Relaxed structures: LaScCu4

Films of LaScCu4 with (10-10) faces were cut to different thicknesses. Each has the bulk's composition, and bare surfaces. Indices refer to the conventional cell of the ordered crystal (P6/mmm). The in-plane lattice was held at the bulk's, and all atoms relaxed.

LaScCu4 (P6/mmm), relaxed in PBEsol:
{"group": "P6/mmm", "cell": {"a": 4.219, "c": 6.787}, "sites": [["Cu", "4h", "1/3", "2/3", 0.3019], ["La", "1a", 0, 0, 0], ["Sc", "1b", 0, 0, 0.5]]}

LaScCu4 (P6/mmm), relaxed in r2SCAN+rVV10:
{"group": "P6/mmm", "cell": {"a": 4.232, "c": 6.861}, "sites": [["Cu", "4h", "1/3", "2/3", 0.3038], ["La", "1a", 0, 0, 0], ["Sc", "1b", 0, 0, 0.5]]}

The (10-10) surface of LaScCu4 (P6/mmm), 3.7 Å film, relaxed in r2SCAN:
6
Lattice="4.2485 0 0 0 6.9067 0 0 0 15.4386" pbc="T T F"
Cu 4.245 2.173 6.503
Cu 4.245 4.734 6.503
La 2.121 0 7.719
Sc 2.121 3.453 7.719
Cu 4.245 2.173 8.935
Cu 4.245 4.734 8.935

The (10-10) surface of LaScCu4 (P6/mmm), 3.7 Å film, relaxed in PBEsol:
6
Lattice="4.2194 0 0 0 6.7868 0 0 0 15.4386" pbc="T T F"
Cu 4.216 2.117 6.502
Cu 4.216 4.67 6.502
La 2.106 0 7.719
Sc 2.106 3.393 7.719
Cu 4.216 2.117 8.936
Cu 4.216 4.67 8.936

The (10-10) surface of LaScCu4 (P6/mmm), 3.7 Å film, relaxed in r2SCAN+rVV10:
6
Lattice="4.2319 0 0 0 6.8623 0 0 0 15.4386" pbc="T T F"
Cu 4.228 2.154 6.501
Cu 4.228 4.708 6.501
La 2.112 0 7.719
Sc 2.112 3.431 7.719
Cu 4.228 2.154 8.937
Cu 4.228 4.708 8.937

The (10-10) surface of LaScCu4 (P6/mmm), 7.3 Å film, relaxed in r2SCAN:
12
Lattice="4.2485 0 0 0 6.9067 0 0 0 19.0958" pbc="T T F"
Cu 4.243 2.287 6.755
Cu 4.243 4.62 6.755
La 2.119 0 7.291
Sc 2.119 3.453 8.214
Cu 4.243 1.404 8.981
Cu 4.243 5.502 8.981
Cu 2.119 1.404 10.115
Cu 2.119 5.502 10.115
Sc 4.243 3.453 10.882
La 4.243 0 11.805
Cu 2.119 2.287 12.341
Cu 2.119 4.62 12.341

The (10-10) surface of LaScCu4 (P6/mmm), 7.3 Å film, relaxed in PBEsol:
12
Lattice="4.2194 0 0 0 6.7868 0 0 0 19.0958" pbc="T T F"
Cu 4.214 2.227 6.762
Cu 4.214 4.56 6.762
La 2.104 0 7.302
Sc 2.104 3.393 8.222
Cu 4.214 1.357 8.985
Cu 4.214 5.429 8.985
Cu 2.104 1.357 10.111
Cu 2.104 5.429 10.111
Sc 4.214 3.393 10.874
La 4.214 0 11.794
Cu 2.104 2.227 12.334
Cu 2.104 4.56 12.334

The (10-10) surface of LaScCu4 (P6/mmm), 7.3 Å film, relaxed in r2SCAN+rVV10:
12
Lattice="4.2319 0 0 0 6.8623 0 0 0 19.0958" pbc="T T F"
Cu 4.227 2.268 6.759
Cu 4.227 4.595 6.759
La 2.111 0 7.284
Sc 2.111 3.431 8.222
Cu 4.227 1.386 8.982
Cu 4.227 5.477 8.982
Cu 2.111 1.386 10.114
Cu 2.111 5.477 10.114
Sc 4.227 3.431 10.874
La 4.227 0 11.812
Cu 2.111 2.268 12.337
Cu 2.111 4.595 12.337

The (10-10) surface of LaScCu4 (P6/mmm), 11.0 Å film, relaxed in r2SCAN:
18
Lattice="4.2485 0 0 0 6.9067 0 0 0 22.7531" pbc="T T F"
Cu 4.241 2.237 6.554
Cu 4.241 4.67 6.554
La 2.117 0 7.685
Sc 2.117 3.453 7.91
Cu 4.241 2.002 8.937
Cu 4.241 4.904 8.937
Cu 2.117 2.021 10.161
Cu 2.117 4.886 10.161
La 4.241 0 11.377
Sc 4.241 3.453 11.377
Cu 2.117 2.021 12.592
Cu 2.117 4.886 12.592
Cu 4.241 2.002 13.816
Cu 4.241 4.904 13.816
Sc 2.117 3.453 14.843
La 2.117 0 15.068
Cu 4.241 2.237 16.199
Cu 4.241 4.67 16.199

The (10-10) surface of LaScCu4 (P6/mmm), 11.0 Å film, relaxed in PBEsol:
18
Lattice="4.2194 0 0 0 6.7868 0 0 0 22.7531" pbc="T T F"
Cu 4.213 2.171 6.565
Cu 4.213 4.616 6.565
La 2.103 0 7.736
Sc 2.103 3.393 7.889
Cu 4.212 1.966 8.947
Cu 4.212 4.821 8.947
Cu 2.103 1.996 10.164
Cu 2.103 4.791 10.164
La 4.212 0 11.377
Sc 4.212 3.393 11.377
Cu 2.103 1.996 12.589
Cu 2.103 4.791 12.589
Cu 4.212 1.966 13.807
Cu 4.212 4.821 13.807
Sc 2.103 3.393 14.864
La 2.103 0 15.017
Cu 4.212 2.171 16.188
Cu 4.212 4.616 16.188

The (10-10) surface of LaScCu4 (P6/mmm), 11.0 Å film, relaxed in r2SCAN+rVV10:
18
Lattice="4.2319 0 0 0 6.8623 0 0 0 22.7531" pbc="T T F"
Cu 4.225 2.216 6.558
Cu 4.225 4.646 6.558
La 2.109 0 7.694
Sc 2.109 3.431 7.909
Cu 4.225 1.992 8.941
Cu 4.225 4.87 8.941
Cu 2.109 2.011 10.164
Cu 2.109 4.851 10.164
La 4.225 0 11.377
Sc 4.225 3.431 11.377
Cu 2.109 2.011 12.589
Cu 2.109 4.851 12.589
Cu 4.225 1.992 13.812
Cu 4.225 4.87 13.812
Sc 2.109 3.431 14.844
La 2.109 0 15.059
Cu 4.225 2.216 16.195
Cu 4.225 4.646 16.195

The (10-10) surface of LaScCu4 (P6/mmm), 14.6 Å film, relaxed in r2SCAN:
24
Lattice="4.2485 0 0 0 6.9067 0 0 0 26.4103" pbc="T T F"
Cu 4.24 2.261 6.598
Cu 4.24 4.645 6.598
La 2.115 0 7.582
Sc 2.115 3.453 8.067
Cu 4.24 1.84 8.936
Cu 4.24 5.067 8.936
Cu 2.115 1.856 10.173
Cu 2.115 5.051 10.173
Sc 4.24 3.453 11.173
La 4.24 0 11.492
Cu 2.115 2.197 12.597
Cu 2.115 4.709 12.597
Cu 4.24 2.197 13.814
Cu 4.24 4.709 13.814
La 2.115 0 14.918
Sc 2.115 3.453 15.237
Cu 4.24 1.856 16.237
Cu 4.24 5.051 16.237
Cu 2.115 1.84 17.474
Cu 2.115 5.067 17.474
Sc 4.24 3.453 18.343
La 4.24 0 18.828
Cu 2.115 2.261 19.812
Cu 2.115 4.645 19.812

The (10-10) surface of LaScCu4 (P6/mmm), 14.6 Å film, relaxed in PBEsol:
24
Lattice="4.2194 0 0 0 6.7868 0 0 0 26.4103" pbc="T T F"
Cu 4.211 2.21 6.661
Cu 4.211 4.577 6.661
La 2.101 0 7.572
Sc 2.101 3.393 8.153
Cu 4.211 1.714 8.978
Cu 4.211 5.073 8.978
Cu 2.101 1.729 10.199
Cu 2.101 5.058 10.199
Sc 4.211 3.393 11.165
La 4.211 0 11.556
Cu 2.101 2.156 12.598
Cu 2.101 4.631 12.598
Cu 4.211 2.156 13.812
Cu 4.211 4.631 13.812
La 2.101 0 14.855
Sc 2.101 3.393 15.245
Cu 4.211 1.729 16.211
Cu 4.211 5.058 16.211
Cu 2.101 1.714 17.432
Cu 2.101 5.073 17.432
Sc 4.211 3.393 18.258
La 4.211 0 18.839
Cu 2.101 2.21 19.749
Cu 2.101 4.577 19.749

The (10-10) surface of LaScCu4 (P6/mmm), 14.6 Å film, relaxed in r2SCAN+rVV10:
24
Lattice="4.2319 0 0 0 6.8623 0 0 0 26.4103" pbc="T T F"
Cu 4.223 2.244 6.618
Cu 4.223 4.618 6.618
La 2.107 0 7.579
Sc 2.107 3.431 8.095
Cu 4.223 1.808 8.951
Cu 4.223 5.055 8.951
Cu 2.107 1.823 10.185
Cu 2.107 5.039 10.185
Sc 4.223 3.431 11.174
La 4.223 0 11.511
Cu 2.107 2.184 12.599
Cu 2.107 4.679 12.599
Cu 4.223 2.184 13.811
Cu 4.223 4.679 13.811
La 2.107 0 14.899
Sc 2.107 3.431 15.237
Cu 4.223 1.823 16.225
Cu 4.223 5.039 16.225
Cu 2.107 1.808 17.459
Cu 2.107 5.055 17.459
Sc 4.223 3.431 18.316
La 4.223 0 18.831
Cu 2.107 2.244 19.792
Cu 2.107 4.618 19.792
